Relaxed structures: Cs2SnICl5

Biaxial strain was applied to Cs2SnICl5 in the (100) plane. Positive strain is tensile. The atoms and the rest of the lattice relaxed, so that the only stress is the imposed one.

Cs2SnICl5 (I4mm), -1.5% biaxial strain in the (100) plane, relaxed in PBE (VASP):
{"group": "Imm2", "cell": {"a": 7.806, "b": 8.018, "c": 10.5}, "sites": [["Cl", "2a", 0, 0, 0.2381], ["Cl", "8e", 0.2256, 0.2202, 0.004], ["Cs", "2b", 0, 0.5, 0.2539], ["Cs", "2b", 0, 0.5, 0.7562], ["I", "2a", 0, 0, 0.7322], ["Sn", "2a", 0, 0, 0.0037]]}

Cs2SnICl5 (I4mm), +1.5% biaxial strain in the (100) plane, relaxed in PBE (VASP):
{"group": "Imm2", "cell": {"a": 7.85, "b": 8.044, "c": 10.82}, "sites": [["Cl", "2a", 0, 0, 0.768], ["Cl", "8e", 0.2244, 0.2194, 0.9959], ["Cs", "2b", 0, 0.5, 0.2455], ["Cs", "2b", 0, 0.5, 0.7462], ["I", "2a", 0, 0, 0.2608], ["Sn", "2a", 0, 0, 0.996]]}

Cs2SnICl5 (I4mm), +3% biaxial strain in the (100) plane, relaxed in PBE (VASP):
{"group": "Imm2", "cell": {"a": 7.788, "b": 8.163, "c": 10.98}, "sites": [["Cl", "2a", 0, 0, 0.2292], ["Cl", "8e", 0.226, 0.2162, 0.0042], ["Cs", "2b", 0, 0.5, 0.254], ["Cs", "2b", 0, 0.5, 0.7533], ["I", "2a", 0, 0, 0.7426], ["Sn", "2a", 0, 0, 0.0042]]}

Cs2SnICl5 (I4mm), +3% biaxial strain in the (100) plane, other dimensions held, relaxed in PBE (VASP):
{"group": "Imm2", "cell": {"a": 7.925, "b": 8.163, "c": 10.98}, "sites": [["Cl", "2a", 0, 0, 0.7707], ["Cl", "8e", 0.2225, 0.2162, 0.9956], ["Cs", "2b", 0, 0.5, 0.248], ["Cs", "2b", 0, 0.5, 0.7463], ["I", "2a", 0, 0, 0.2571], ["Sn", "2a", 0, 0, 0.9956]]}
